Relaxed structures: W2S3Te

In W2S3Te, every W atom was replaced by Ti or Zr. Each began in the structure of W2S3Te, and the atoms and the lattice relaxed within its symmetry.

Zr2S3Te (P3m1), held on the lattice of W2S3Te, relaxed in PBE+D3(BJ) (VASP):
{"group": "P3m1", "cell": {"a": 3.234, "c": 12.525}, "sites": [["S", "1b", "1/3", "2/3", 0.5934], ["S", "1c", "2/3", "1/3", 0.127], ["S", "1c", "2/3", "1/3", 0.3915], ["Te", "1b", "1/3", "2/3", 0.906], ["Zr", "1b", "1/3", "2/3", 0.261], ["Zr", "1c", "2/3", "1/3", 0.7212]]}
